Relaxed structures: RhPt

The crystal structure of RhPt was changed from P4/mmm to Pmmn or CuPt type. The composition was held, and the atoms and the lattice relaxed within each structure's symmetry.

RhPt (P4/mmm), relaxed in r2SCAN (our DFT code):
{"group": "P4/mmm", "cell": {"a": 2.739, "c": 3.865}, "sites": [["Pt", "1d", 0.5, 0.5, 0.5], ["Rh", "1a", 0, 0, 0]]}

RhPt (P4/mmm), relaxed in rVV10 (VASP):
{"group": "P4/mmm", "cell": {"a": 2.793, "c": 3.938}, "sites": [["Pt", "1d", 0.5, 0.5, 0.5], ["Rh", "1a", 0, 0, 0]]}

RhPt (P4/mmm), relaxed in OFR2 (VASP):
{"group": "P4/mmm", "cell": {"a": 2.729, "c": 3.848}, "sites": [["Pt", "1d", 0.5, 0.5, 0.5], ["Rh", "1a", 0, 0, 0]]}

RhPt (P4/mmm), relaxed in rSCAN (VASP):
{"group": "P4/mmm", "cell": {"a": 2.742, "c": 3.865}, "sites": [["Pt", "1d", 0.5, 0.5, 0.5], ["Rh", "1a", 0, 0, 0]]}

RhPt (Pmmn), relaxed in OFR2 (VASP):
{"group": "Pmmn", "origin": 2, "cell": {"a": 2.729, "b": 3.848, "c": 5.463}, "sites": [["Pt", "2a", 0.25, 0.25, 0.3698], ["Rh", "2a", 0.25, 0.25, 0.8806]]}

RhPt (Pmmn), relaxed in rSCAN (VASP):
{"group": "Pmmn", "origin": 2, "cell": {"a": 2.742, "b": 3.864, "c": 5.489}, "sites": [["Pt", "2a", 0.25, 0.25, 0.3697], ["Rh", "2a", 0.25, 0.25, 0.8808]]}

RhPt (R-3m), relaxed in rVV10 (VASP):
{"group": "R-3m", "cell": {"a": 2.798, "c": 13.607}, "sites": [["Pt", "3b", 0, 0, 0.5], ["Rh", "3a", 0, 0, 0]]}

RhPt (R-3m), relaxed in OFR2 (VASP):
{"group": "R-3m", "cell": {"a": 2.733, "c": 13.302}, "sites": [["Pt", "3b", 0, 0, 0.5], ["Rh", "3a", 0, 0, 0]]}

RhPt (R-3m), relaxed in rSCAN (VASP):
{"group": "R-3m", "cell": {"a": 2.746, "c": 13.357}, "sites": [["Pt", "3b", 0, 0, 0.5], ["Rh", "3a", 0, 0, 0]]}
